CoIrGa6 (Pmn21)

CoIrGa6 was built from IrGa3 (P42/mnm) by replacing 50% of the Ir by Co in an ordered pattern.

Method
GPAW relaxed the cell in PBEsol, with GPAW's PBE PAW data sets, plane waves to 650 eV, Gaussian smearing of 0.1 eV. A copy was also relaxed with the machine-learned potential MACE-MPA-0.

Computing times, on virtual CPUs of a shared server
Method | k-points | One run
PBEsol (GPAW) | 5×5×5 | 2.2 min on 6 CPUs
SCAN (VASP) | 5×5×5 | not given
MACE-MPA-0 | n/a | under 1 s on 1 CPU
One run is the wall time to compute the 16-atom cell from scratch, at fixed geometry with those k-points, plus any analysis of its bands, orbitals and charges, which differs between methods.

The density of states is a broadened average over interpolated bands, and can be 20% or more from the value at the Fermi level itself. The properties listed below are for a state with no moment on Co.

Structure
data_CoIrGa6
_symmetry_space_group_name_H-M 'Pmn21'
_symmetry_Int_Tables_number 31
_cell_length_a 6.532
_cell_length_b 6.34
_cell_length_c 6.326
_cell_angle_alpha 90
_cell_angle_beta 90
_cell_angle_gamma 90
loop_
_atom_site_label
_atom_site_fract_x
_atom_site_fract_y
_atom_site_fract_z
Ga1 0 0.2621 0.9907
Ga2 0 0.7541 0.5282
Ga3 0.236 0.4217 0.3442
Ga4 0.2513 0.1221 0.649
Co1 0 0.4098 0.6533
Ir1 0 0.0956 0.3415

Properties
Property | PBEsol | MACE-MPA-0
Formation energy (eV/atom) | −0.343 | −0.326
Volume per atom (Å³) | 16.38 | 16.81
Bulk modulus (GPa) | n/a | 106
Density of states within 0.4 eV of E_F (states/eV per atom) | 0.32 | n/a

It has no band gap in PBEsol, and the states at the Fermi level are mainly Co d and Ga p.

Stability
At 0 K, MACE-MPA-0 finds no imaginary vibration at the zone centre. Its PBEsol energy of mixing from IrGa3 and CoGa3 in the P42/mnm structure is −6 meV/atom.